Computed properties of ZrNbSn2Te7Se (Pm)

ZrNbSn2Te7Se was modelled from ZrNbSn2S8 (Pm; itself made from SnS2 by substitution) by replacing S by Te, then replacing 12.5% of the Te by Se in an ordered pattern.

We optimised the atoms and lattice with plane-wave r2SCAN+D3(BJ) in VASP, keeping the symmetry. We then ran BEEF-vdW (VASP) on the result. For comparison we relaxed it with rev-vdW-DF2 (VASP).

Computing times, on virtual CPUs of a shared Intel Xeon server
Method | k-points | One run
r2SCAN+D3(BJ) (VASP) | 5×9×3 | not given
r2SCAN+D3(BJ) (GPAW) | 5×9×3 | 9.3 min on 8 CPUs
rev-vdW-DF2 (VASP) | 5×9×3 | not given
BEEF-vdW (VASP) | 5×9×3 | not given
One run is the wall time to compute the 12-atom cell from scratch, at fixed geometry with those k-points, plus any analysis of its bands, orbitals and charges, which differs between methods.

BEEF-vdW is a GGA with nonlocal correlation for dispersion forces, fitted with surface chemistry in mind. The density of states is a broadened average over interpolated bands, and can be 20% or more from the value at the Fermi level itself.

The crystal is monoclinic (Pm). Its primitive cell in POSCAR format:
ZrNbSn2Te7Se
1.0
7.2905 0 0.038
0 3.8625 0
0.0657 0 13.19
Se Te Zr Nb Sn
1 7 1 1 2
Direct
0.1687 0.5 0.7478
0.3285 0 0.2549
0.0183 0 0.9978
0.0391 0 0.493
0.6759 0 0.7563
0.8455 0.5 0.2524
0.4529 0.5 0.9932
0.488 0.5 0.4977
0.3289 0 0.6477
0.1589 0.5 0.1383
0.8235 0.5 0.6113
0.6719 0 0.1097

Formation energy (eV/atom): r2SCAN+D3(BJ) gives −0.486, rev-vdW-DF2 gives −0.402
Volume per atom (Å³): r2SCAN+D3(BJ) gives 30.95, rev-vdW-DF2 gives 30.49
Density of states within 0.4 eV of E_F (states/eV per atom): r2SCAN+D3(BJ) gives 0.37, rev-vdW-DF2 gives 0.50, BEEF-vdW gives 0.44

It has no band gap in r2SCAN+D3(BJ), and the states at the Fermi level are mainly Te p and Nb d.

Its r2SCAN+D3(BJ) energy of mixing from ZrNbSn2Te8 and ZrNbSn2Se8 in the Pm structure is −11 meV/atom.